Relaxed structures: SrGe2

One point defect at a time was put into SrGe2: Sr vacancy; Sr interstitial; N interstitial. The perfect cell has 27 atoms. Its lattice was held, and the atoms relaxed.

A neutral Sr vacancy in SrGe2 (P-3m1), 27-atom cell, relaxed in PBE (GPAW):
{"group": "R-3m", "cell": {"a": 12.541, "c": 15.517}, "sites": [["Ge", "18h", 0.1094, 0.2189, 0.8652], ["Ge", "18h", 0.1102, 0.5551, 0.1981], ["Ge", "18h", 0.1108, 0.2217, 0.1989], ["Sr", "6c", 0, 0, 0.3348], ["Sr", "18f", 0, 0.3284, 0]]}

A neutral Sr interstitial in SrGe2 (P-3m1), 27-atom cell, relaxed in PBE (GPAW):
28
Lattice="-6.2703 3.6202 -5.1722 -6.2703 -3.6202 5.1722 0 7.2404 5.1722" pbc="T T T"
Ge -4.305 2.637 -3.041
Ge -8.353 2.588 -2.897
Ge -6.485 6.57 -1.543
Sr -6.091 3.705 -0.064
Sr -8.37 0.086 0.074
Sr -4.218 0.086 0.074
Sr -4.123 7.405 0.229
Sr -0.447 1.48 0.831
Sr -8.468 6.983 0.859
Ge -3.781 2.66 1.925
Ge -2.17 6.04 1.92
Ge -8.187 2.622 2.006
Ge -6.253 -1.065 2.217
Ge -5.986 5.912 2.421
Ge -10.573 5.766 2.639
Ge -10.574 1.646 2.682
Ge -5.986 1.5 2.9
Ge -6.253 8.477 3.104
Ge -8.187 4.79 3.315
Ge -2.171 1.374 3.402
Ge -3.78 4.752 3.396
Sr -8.468 0.43 4.462
Sr -0.446 5.934 4.491
Sr -4.123 0.007 5.093
Sr -6.091 3.707 5.385
Ge -6.484 0.843 6.865
Ge -8.353 4.825 8.22
Ge -4.305 4.776 8.363

A neutral N interstitial in SrGe2 (P-3m1), 27-atom cell, spin-polarized, relaxed in PBE (GPAW):
{"group": "R3m", "cell": {"a": 12.541, "c": 15.517}, "sites": [["Ge", "3a", 0, 0, 0.3131], ["Ge", "3a", 0, 0, 0.6263], ["Ge", "3a", 0, 0, 0.985], ["Ge", "9b", 0.106, 0.553, 0.239], ["Ge", "9b", 0.1093, 0.5547, 0.9167], ["Ge", "9b", 0.1096, 0.5548, 0.5887], ["Ge", "18c", 0.0013, 0.3296, 0.6471], ["N", "3a", 0, 0, 0.7442], ["Sr", "9b", 0.2113, 0.1056, 0.7839], ["Sr", "9b", 0.2204, 0.4408, 0.1088], ["Sr", "9b", 0.2214, 0.4427, 0.7846]]}
